Relaxed structures: WMo3Se2Te6

Shear strain was applied to WMo3Se2Te6 between [001] and [100]. The strain is the decrease of the right angle between them, in hundredths of a radian. Indices refer to the conventional cell of the ordered crystal (Imm2). Only the atoms relaxed in the strained cells.

WMo3Se2Te6 (Imm2), +0.75% shear strain between [001] and [100], relaxed in rVV10:
{"group": "Cm", "cell": {"a": 7.039, "b": 28.186, "c": 3.536, "beta": 119.72}, "sites": [["Mo", "2a", 0.1649, 0.5, 0.6652], ["Mo", "4b", 0.3343, 0.2498, 0.334], ["Se", "4b", 0.1663, 0.193, 0.6669], ["Te", "4b", 0.1689, 0.3163, 0.6696], ["Te", "4b", 0.3319, 0.066, 0.3312], ["Te", "4b", 0.3327, 0.4346, 0.3321], ["W", "2a", 0.1668, 0, 0.6672]]}

WMo3Se2Te6 (Imm2), +1.5% shear strain between [001] and [100], relaxed in rVV10:
{"group": "Cm", "cell": {"a": 7.016, "b": 28.186, "c": 3.536, "beta": 119.4}, "sites": [["Mo", "2a", 0.1651, 0.5, 0.6646], ["Mo", "4b", 0.3341, 0.2498, 0.3349], ["Se", "4b", 0.1662, 0.193, 0.6686], ["Te", "4b", 0.1686, 0.3163, 0.6713], ["Te", "4b", 0.3321, 0.066, 0.3293], ["Te", "4b", 0.3329, 0.4346, 0.3305], ["W", "2a", 0.1669, 0, 0.6663]]}

WMo3Se2Te6 (Imm2), +2.25% shear strain between [001] and [100], relaxed in rVV10:
{"group": "Cm", "cell": {"a": 6.993, "b": 28.186, "c": 3.536, "beta": 119.08}, "sites": [["Mo", "2a", 0.165, 0.5, 0.6642], ["Mo", "4b", 0.3342, 0.2498, 0.3356], ["Se", "4b", 0.1663, 0.193, 0.6701], ["Te", "4b", 0.1686, 0.3163, 0.6729], ["Te", "4b", 0.3321, 0.066, 0.3273], ["Te", "4b", 0.3329, 0.4346, 0.3293], ["W", "2a", 0.1668, 0, 0.6652]]}
